Monoclinic NaScCrO4 from first principles

The starting structure is that of NaScSnO4 (Pmc21), with Sn replaced by Cr.

VASP relaxed the atoms and the lattice in PBE+U, with PBE PAW potentials (O, Na_pv, Sc_sv, Cr_pv), a 520 eV cutoff, Gaussian smearing of 0.05 eV, U = 3.7 eV on Cr d and 8×2×3 k-points along the computed cell's own vectors. r2SCAN was run once at that geometry, with no U, from the same starting spins. Its potential for Cr has the 3p shell in the core. The spins are collinear and spin–orbit coupling is left out, so no moment has an orbital part. An atom's moment is the part within a sphere round it, so the atoms' moments needn't add up to the cell's. In a test, such moments on V to Ni lay typically 0.2 to 0.4 μB from measured ordered moments. In a test, a search of spin orders like the one below ended with antiparallel spins for three in four known antiferromagnets, and with parallel ones for seven in eight ferromagnets.

Computing times, on virtual CPUs of a shared server
Method | k-points | Work | Runs | Total CPU time
PBE+U (VASP) | 8×2×3 | 1 cell of 28 atoms, relaxed | 17 | 20 h
r2SCAN (VASP) | 8×2×3 | 1 cell of 28 atoms, fixed geometry | 1 | 2.8 h
A total includes any relaxation, mostly from another method's geometry, and further runs for band edges, spin states, other properties or references, whose cells and meshes can differ.

The PBE+U formation energy is against the pure elements, each relaxed by the same method but with no U on Cr. It includes the fitted corrections of Wang et al. (2021) that the Materials Project uses: −0.687 eV for each O and −1.999 eV for each Cr. In a test on known compounds, such values lay typically 0.05 eV per atom from measured enthalpies, and over 0.18 in one case of ten. It doesn't show whether the crystal is stable against other compounds.

The crystal is monoclinic (P21). Its 28-atom cell in extended XYZ format, in Å:
28
Lattice="3.0621 -0.0206 0 -0.073 10.8709 0 0 0 9.3003" pbc="T T T"
O 1.455 4.269 1.823
O 1.534 6.577 6.474
O 3.049 0.936 7.258
O -0.06 9.909 2.608
O 1.53 8.105 1.161
O 1.459 2.74 5.811
O -0.033 8.476 8.338
O 3.022 2.37 3.688
O 1.438 7.19 3.941
O 1.551 3.655 8.591
O -0.049 8.789 5.296
O 3.038 2.056 0.646
O 1.433 10.5 0.268
O 1.556 0.345 4.918
O -0.031 5.787 9.228
O 3.02 5.059 4.578
Na 1.509 1.085 2.322
Na 1.48 9.761 6.972
Na -0.004 4.369 6.897
Na 2.993 6.477 2.247
Sc 1.469 9.282 3.904
Sc 1.52 1.564 8.554
Sc 1.475 3.803 3.95
Sc 1.514 7.043 8.6
Cr 2.932 6.881 5.218
Cr 0.057 3.965 0.568
Cr 2.977 1.488 5.399
Cr 0.012 9.358 0.748

Spin moments in μB, in the same order of atoms:
PBE+U: −0.07 −0.07 −0.03 −0.03 −0.04 −0.04 −0.04 −0.04 −0.04 −0.04 −0.06 −0.06 −0.08 −0.08 −0.04 −0.04 0.00 0.00 0.00 0.00 0.02 0.02 0.01 0.01 2.17 2.17 2.17 2.17
r2SCAN: −0.06 −0.06 −0.02 −0.02 −0.02 −0.02 −0.03 −0.03 −0.01 −0.01 −0.04 −0.04 −0.09 −0.09 −0.03 −0.03 0.00 0.00 0.00 0.00 0.02 0.02 0.02 0.02 2.11 2.11 2.12 2.12

Net spin moment of the 28-atom cell: PBE+U gives 8.00 μB, r2SCAN gives 8.00 μB
Formation energy: PBE+U gives −2.710 eV/atom
Volume: PBE+U gives 11.06 Å³ per atom

In PBE+U the state given has parallel spins, and a gap at the computed k-points. Its spins started with sizes of 4 μB on Cr. The crystal was first relaxed from a start with parallel spins, and two other patterns of signs were then tried at that geometry. The first state was taken further. The nearest other had antiparallel spins that don't cancel, with a net moment of 3.98 μB for this cell, and lay 6 meV per atom of Cr above it. So small a difference leaves the true order open. While the symmetry was kept, the lowest of these states had partly filled d levels and no gap. So it was relaxed again with no symmetry, which lets the d orbitals fill otherwise. That lowered it by 21 meV per atom, and gave the structure and values here. The orders weren't compared again. Any distortions of under 0.02 Å were then averaged out. The crystal started in the space group Pmc21 and ended in P21. That change may belong to this one state at 0 K, and need not be seen in a sample.